Relaxed structures: AlN

In AlN, one Al atom in 36 was replaced by Ga or Cd. All runs used one cell of 72 atoms, in which the atoms and the lattice relaxed.

Ga substituting for Al in AlN (P63mc), 1 in 36, relaxed in r2SCAN:
{"group": "P3m1", "cell": {"a": 9.326, "c": 9.971}, "sites": [["Al", "1a", 0, 0, 0.7496], ["Al", "1b", "1/3", "2/3", 0.2495], ["Al", "1b", "1/3", "2/3", 0.7496], ["Al", "1c", "2/3", "1/3", 0.2494], ["Al", "1c", "2/3", "1/3", 0.7496], ["Al", "3d", 0.2222, 0.4444, 0.4996], ["Al", "3d", 0.2222, 0.4445, 0.9996], ["Al", "3d", 0.2227, 0.1114, 0.9986], ["Al", "3d", 0.2232, 0.1116, 0.5009], ["Al", "3d", 0.5555, 0.111, 0.9996], ["Al", "3d", 0.5556, 0.1112, 0.4995], ["Al", "6e", 0, 0.3341, 0.2497], ["Al", "6e", 0.0001, 0.3337, 0.7497], ["Ga", "1a", 0, 0, 0.2504], ["N", "1a", 0, 0, 0.4462], ["N", "1a", 0, 0, 0.9404], ["N", "1b", "1/3", "2/3", 0.4402], ["N", "1b", "1/3", "2/3", 0.9404], ["N", "1c", "2/3", "1/3", 0.4402], ["N", "1c", "2/3", "1/3", 0.9403], ["N", "3d", 0.2222, 0.4444, 0.1904], ["N", "3d", 0.2223, 0.4445, 0.6902], ["N", "3d", 0.2227, 0.1114, 0.6912], ["N", "3d", 0.2275, 0.1138, 0.1886], ["N", "3d", 0.5556, 0.1111, 0.1903], ["N", "3d", 0.5556, 0.1112, 0.6901], ["N", "6e", 0.0002, 0.3338, 0.94], ["N", "6e", 0.3333, 0, 0.4404]]}

Ga substituting for Al in AlN (P63mc), 1 in 36, relaxed in PBEsol:
{"group": "P3m1", "cell": {"a": 9.346, "c": 9.981}, "sites": [["Al", "1a", 0, 0, 0.7494], ["Al", "1b", "1/3", "2/3", 0.2495], ["Al", "1b", "1/3", "2/3", 0.7496], ["Al", "1c", "2/3", "1/3", 0.2493], ["Al", "1c", "2/3", "1/3", 0.7495], ["Al", "3d", 0.2222, 0.4444, 0.4995], ["Al", "3d", 0.2222, 0.4445, 0.9995], ["Al", "3d", 0.2226, 0.1113, 0.9985], ["Al", "3d", 0.2232, 0.1116, 0.5008], ["Al", "3d", 0.5555, 0.111, 0.9995], ["Al", "3d", 0.5556, 0.1112, 0.4995], ["Al", "6e", 0.0001, 0.334, 0.2496], ["Al", "6e", 0.0001, 0.3337, 0.7496], ["Ga", "1a", 0, 0, 0.2505], ["N", "1a", 0, 0, 0.4461], ["N", "1a", 0, 0, 0.9403], ["N", "1b", "1/3", "2/3", 0.4403], ["N", "1b", "1/3", "2/3", 0.9405], ["N", "1c", "2/3", "1/3", 0.4403], ["N", "1c", "2/3", "1/3", 0.9404], ["N", "3d", 0.2222, 0.4444, 0.1905], ["N", "3d", 0.2223, 0.4445, 0.6903], ["N", "3d", 0.2227, 0.1114, 0.6913], ["N", "3d", 0.2271, 0.1136, 0.1888], ["N", "3d", 0.5556, 0.1112, 0.1903], ["N", "3d", 0.5556, 0.1112, 0.6902], ["N", "6e", 0.0002, 0.3338, 0.9401], ["N", "6e", 0.3333, 0, 0.4405]]}

Ga substituting for Al in AlN (P63mc), 1 in 36, relaxed in r2SCAN+D4:
{"group": "P3m1", "cell": {"a": 9.302, "c": 9.94}, "sites": [["Al", "1a", 0, 0, 0.7495], ["Al", "1b", "1/3", "2/3", 0.2495], ["Al", "1b", "1/3", "2/3", 0.7496], ["Al", "1c", "2/3", "1/3", 0.2494], ["Al", "1c", "2/3", "1/3", 0.7495], ["Al", "3d", 0.2222, 0.4444, 0.4996], ["Al", "3d", 0.2222, 0.4445, 0.9996], ["Al", "3d", 0.2227, 0.1114, 0.9985], ["Al", "3d", 0.2232, 0.1116, 0.5009], ["Al", "3d", 0.5555, 0.111, 0.9996], ["Al", "3d", 0.5556, 0.1112, 0.4995], ["Al", "6e", 0, 0.3341, 0.2496], ["Al", "6e", 0.0001, 0.3337, 0.7496], ["Ga", "1a", 0, 0, 0.2504], ["N", "1a", 0, 0, 0.4462], ["N", "1a", 0, 0, 0.9404], ["N", "1b", "1/3", "2/3", 0.4403], ["N", "1b", "1/3", "2/3", 0.9404], ["N", "1c", "2/3", "1/3", 0.4402], ["N", "1c", "2/3", "1/3", 0.9404], ["N", "3d", 0.2222, 0.4444, 0.1905], ["N", "3d", 0.2223, 0.4445, 0.6902], ["N", "3d", 0.2227, 0.1114, 0.6912], ["N", "3d", 0.2275, 0.1137, 0.1886], ["N", "3d", 0.5556, 0.1111, 0.1903], ["N", "3d", 0.5556, 0.1112, 0.6902], ["N", "6e", 0.0002, 0.3338, 0.94], ["N", "6e", 0.3333, 0, 0.4404]]}

Cd substituting for Al in AlN (P63mc), 1 in 36, spin-polarized, relaxed in r2SCAN:
{"group": "P3m1", "cell": {"a": 9.35, "c": 10.025}, "sites": [["Al", "1a", 0, 0, 0.7473], ["Al", "1b", "1/3", "2/3", 0.2496], ["Al", "1b", "1/3", "2/3", 0.7497], ["Al", "1c", "2/3", "1/3", 0.2492], ["Al", "1c", "2/3", "1/3", 0.7496], ["Al", "3d", 0.2222, 0.4444, 0.4997], ["Al", "3d", 0.2223, 0.4447, 0.9993], ["Al", "3d", 0.2245, 0.1122, 0.5057], ["Al", "3d", 0.2255, 0.1128, 0.9941], ["Al", "3d", 0.5554, 0.1107, 0.9995], ["Al", "3d", 0.5557, 0.1115, 0.4996], ["Al", "6e", 0.0005, 0.3363, 0.2505], ["Al", "6e", 0.0007, 0.3352, 0.7498], ["Cd", "1a", 0, 0, 0.2538], ["N", "1a", 0, 0, 0.469], ["N", "1a", 0, 0, 0.9403], ["N", "1b", "1/3", "2/3", 0.4396], ["N", "1b", "1/3", "2/3", 0.9402], ["N", "1c", "2/3", "1/3", 0.4395], ["N", "1c", "2/3", "1/3", 0.9402], ["N", "3d", 0.2222, 0.4444, 0.1903], ["N", "3d", 0.2224, 0.4449, 0.6894], ["N", "3d", 0.2256, 0.1128, 0.695], ["N", "3d", 0.2507, 0.1254, 0.1802], ["N", "3d", 0.5557, 0.1113, 0.1898], ["N", "3d", 0.5558, 0.1115, 0.6893], ["N", "6e", 0.0015, 0.3359, 0.9385], ["N", "6e", 0.3331, 0.0003, 0.4406]]}

Cd substituting for Al in AlN (P63mc), 1 in 36, spin-polarized, relaxed in PBEsol:
{"group": "P3m1", "cell": {"a": 9.369, "c": 10.032}, "sites": [["Al", "1a", 0, 0, 0.747], ["Al", "1b", "1/3", "2/3", 0.2495], ["Al", "1b", "1/3", "2/3", 0.7496], ["Al", "1c", "2/3", "1/3", 0.2492], ["Al", "1c", "2/3", "1/3", 0.7496], ["Al", "3d", 0.2222, 0.4444, 0.4996], ["Al", "3d", 0.2223, 0.4447, 0.9993], ["Al", "3d", 0.2249, 0.1124, 0.5053], ["Al", "3d", 0.2252, 0.1126, 0.9942], ["Al", "3d", 0.5554, 0.1108, 0.9995], ["Al", "3d", 0.5557, 0.1115, 0.4995], ["Al", "6e", 0.0005, 0.336, 0.2504], ["Al", "6e", 0.0007, 0.3352, 0.7497], ["Cd", "1a", 0, 0, 0.2536], ["N", "1a", 0, 0, 0.4685], ["N", "1a", 0, 0, 0.9398], ["N", "1b", "1/3", "2/3", 0.4397], ["N", "1b", "1/3", "2/3", 0.9403], ["N", "1c", "2/3", "1/3", 0.4396], ["N", "1c", "2/3", "1/3", 0.9404], ["N", "3d", 0.2223, 0.4445, 0.1904], ["N", "3d", 0.2225, 0.4449, 0.6895], ["N", "3d", 0.2256, 0.1128, 0.6948], ["N", "3d", 0.2495, 0.1247, 0.1806], ["N", "3d", 0.5556, 0.1113, 0.19], ["N", "3d", 0.5558, 0.1115, 0.6894], ["N", "6e", 0.0015, 0.3359, 0.9386], ["N", "6e", 0.3332, 0.0002, 0.4407]]}

Cd substituting for Al in AlN (P63mc), 1 in 36, spin-polarized, relaxed in r2SCAN+D4:
{"group": "P3m1", "cell": {"a": 9.327, "c": 9.995}, "sites": [["Al", "1a", 0, 0, 0.7472], ["Al", "1b", "1/3", "2/3", 0.2495], ["Al", "1b", "1/3", "2/3", 0.7496], ["Al", "1c", "2/3", "1/3", 0.2491], ["Al", "1c", "2/3", "1/3", 0.7495], ["Al", "3d", 0.2222, 0.4444, 0.4997], ["Al", "3d", 0.2223, 0.4447, 0.9993], ["Al", "3d", 0.2245, 0.1122, 0.5058], ["Al", "3d", 0.2255, 0.1128, 0.994], ["Al", "3d", 0.5554, 0.1107, 0.9995], ["Al", "3d", 0.5558, 0.1115, 0.4996], ["Al", "6e", 0.0005, 0.3363, 0.2505], ["Al", "6e", 0.0007, 0.3352, 0.7498], ["Cd", "1a", 0, 0, 0.2537], ["N", "1a", 0, 0, 0.469], ["N", "1a", 0, 0, 0.9403], ["N", "1b", "1/3", "2/3", 0.4396], ["N", "1b", "1/3", "2/3", 0.9402], ["N", "1c", "2/3", "1/3", 0.4395], ["N", "1c", "2/3", "1/3", 0.9402], ["N", "3d", 0.2222, 0.4444, 0.1904], ["N", "3d", 0.2225, 0.4449, 0.6894], ["N", "3d", 0.2257, 0.1128, 0.6951], ["N", "3d", 0.2507, 0.1254, 0.1801], ["N", "3d", 0.5557, 0.1113, 0.1899], ["N", "3d", 0.5558, 0.1115, 0.6893], ["N", "6e", 0.0016, 0.336, 0.9385], ["N", "6e", 0.3331, 0.0003, 0.4407]]}
